Relaxed structures: Ge2SiN4

Shear strain was applied to Ge2SiN4 between [010] and [001]. The strain is the decrease of the right angle between them, in hundredths of a radian. Indices refer to the conventional cell of the ordered crystal (Cc). On the cubic axes of the simpler crystal in which Si and Ge aren't told apart, [001] is of the type <111> and [010] is of the type <110>. Only the atoms relaxed in the strained cells.

Ge2SiN4 (Cc), +1.12% shear strain between [010] and [001], relaxed in r2SCAN:
14
Lattice="-4.7125 1.9206 -2.7396 4.7343 1.9734 -2.7396 -0.0324 -5.7757 0.0002" pbc="T T T"
N -0.242 0.909 -5.25
N 0.236 -1.975 -5.242
Si 0.564 -0.437 -4.437
Si -0.553 2.447 -4.442
N -0.043 -3.48 -2.794
N 0.022 -0.593 -2.789
Ge 1.758 -3.361 -2.425
Ge -1.783 -0.504 -2.423
N -2.463 -2.057 -1.692
N 2.45 0.858 -1.693
Ge -1.197 -3.354 -1.352
Ge 1.177 -0.439 -1.354
N 2.063 -2.025 -1.23
N -2.064 0.84 -1.229

Ge2SiN4 (Cc), +1.12% shear strain between [010] and [001], relaxed in PBEsol:
14
Lattice="-4.7145 1.9248 -2.7421 4.7364 1.9777 -2.7421 -0.0324 -5.7887 0" pbc="T T T"
N 0.228 -1.976 -5.251
N -0.234 0.915 -5.26
Si 0.563 -0.438 -4.442
Si -0.551 2.453 -4.447
N -0.043 -3.499 -2.796
N 0.023 -0.606 -2.791
Ge 1.759 -3.37 -2.427
Ge -1.784 -0.507 -2.425
N -2.465 -2.059 -1.684
N 2.452 0.864 -1.685
Ge -1.197 -3.362 -1.353
Ge 1.178 -0.44 -1.354
N 2.074 -2.025 -1.238
N -2.075 0.846 -1.236

Ge2SiN4 (Cc), +2.25% shear strain between [010] and [001], relaxed in r2SCAN:
14
Lattice="-4.7015 1.894 -2.7396 4.7454 2.0001 -2.7396 -0.0651 -5.7757 0.0002" pbc="T T T"
N -0.237 0.907 -5.255
N 0.225 -1.973 -5.238
Si 0.562 -0.435 -4.435
Si -0.539 2.445 -4.444
N -0.061 -3.48 -2.796
N 0.021 -0.593 -2.787
Ge 1.737 -3.346 -2.427
Ge -1.787 -0.52 -2.421
N -2.478 -2.071 -1.691
N 2.452 0.873 -1.693
Ge -1.215 -3.368 -1.352
Ge 1.176 -0.426 -1.355
N 2.054 -2.013 -1.231
N -2.057 0.829 -1.228

Ge2SiN4 (Cc), +2.25% shear strain between [010] and [001], relaxed in PBEsol:
14
Lattice="-4.7035 1.8981 -2.7421 4.7474 2.0044 -2.7421 -0.0651 -5.7887 0" pbc="T T T"
N -0.229 0.913 -5.264
N 0.217 -1.974 -5.247
Si 0.561 -0.436 -4.439
Si -0.537 2.451 -4.449
N -0.062 -3.499 -2.798
N 0.021 -0.606 -2.789
Ge 1.738 -3.354 -2.429
Ge -1.788 -0.523 -2.423
N -2.48 -2.073 -1.683
N 2.453 0.878 -1.685
Ge -1.216 -3.376 -1.352
Ge 1.176 -0.425 -1.355
N 2.065 -2.013 -1.239
N -2.068 0.834 -1.236

Ge2SiN4 (Cc), +3.38% shear strain between [010] and [001], relaxed in r2SCAN:
14
Lattice="-4.6904 1.8673 -2.7396 4.7564 2.0267 -2.7396 -0.0978 -5.7757 0.0002" pbc="T T T"
N -0.232 0.905 -5.259
N 0.213 -1.971 -5.235
Si 0.56 -0.433 -4.433
Si -0.525 2.443 -4.447
N -0.08 -3.479 -2.798
N 0.019 -0.593 -2.785
Ge 1.716 -3.33 -2.428
Ge -1.79 -0.535 -2.42
N -2.493 -2.085 -1.69
N 2.454 0.887 -1.693
Ge -1.234 -3.382 -1.351
Ge 1.174 -0.412 -1.355
N 2.046 -2.002 -1.232
N -2.051 0.817 -1.227

Ge2SiN4 (Cc), +3.38% shear strain between [010] and [001], relaxed in PBEsol:
14
Lattice="-4.6925 1.8714 -2.7421 4.7584 2.0311 -2.7421 -0.0978 -5.7887 0" pbc="T T T"
N -0.224 0.911 -5.269
N 0.205 -1.972 -5.243
Si -0.523 2.449 -4.452
Si 0.558 -0.434 -4.437
N -0.08 -3.498 -2.801
N 0.019 -0.605 -2.787
Ge 1.717 -3.338 -2.43
Ge -1.792 -0.539 -2.421
N -2.494 -2.087 -1.682
N 2.455 0.893 -1.685
Ge -1.234 -3.391 -1.352
Ge 1.175 -0.411 -1.356
N 2.057 -2.001 -1.239
N -2.061 0.822 -1.235
